Relaxed structures: HfTiGe2O8

In HfTiGe2O8, every Ti atom was replaced by Zr or Sn. Each began in the structure of HfTiGe2O8, and the atoms and the lattice relaxed within its symmetry.

HfTiGe2O8 (Cm), relaxed in PBE:
{"group": "Cm", "cell": {"a": 10.628, "b": 3.807, "c": 7.606, "beta": 110.89}, "sites": [["Ge", "2a", 0.2642, 0.5, 0.1339], ["Ge", "2a", 0.4878, 0.5, 0.4971], ["Hf", "2a", 0.0099, 0, 0.9984], ["O", "2a", 0.0347, 0.5, 0.5192], ["O", "2a", 0.0738, 0.5, 0.0339], ["O", "2a", 0.1824, 0, 0.5949], ["O", "2a", 0.2262, 0, 0.1098], ["O", "2a", 0.293, 0.5, 0.3975], ["O", "2a", 0.2933, 0.5, 0.8948], ["O", "2a", 0.4447, 0.5, 0.7144], ["O", "2a", 0.4538, 0.5, 0.2334], ["Ti", "2a", 0.2362, 0.5, 0.6226]]}

HfSnGe2O8 (Cm), held on the lattice of HfTiGe2O8, relaxed in PBE:
{"group": "Cm", "cell": {"a": 10.628, "b": 3.807, "c": 7.606, "beta": 110.89}, "sites": [["Ge", "2a", 0.2663, 0.5, 0.1302], ["Ge", "2a", 0.4832, 0.5, 0.4941], ["Hf", "2a", 0.015, 0, 0.0048], ["O", "2a", 0.0216, 0.5, 0.5141], ["O", "2a", 0.0764, 0.5, 0.0326], ["O", "2a", 0.1759, 0, 0.5938], ["O", "2a", 0.2292, 0, 0.1117], ["O", "2a", 0.2925, 0.5, 0.3885], ["O", "2a", 0.3003, 0.5, 0.9072], ["O", "2a", 0.4474, 0.5, 0.7173], ["O", "2a", 0.4578, 0.5, 0.2359], ["Sn", "2a", 0.2345, 0.5, 0.6198]]}
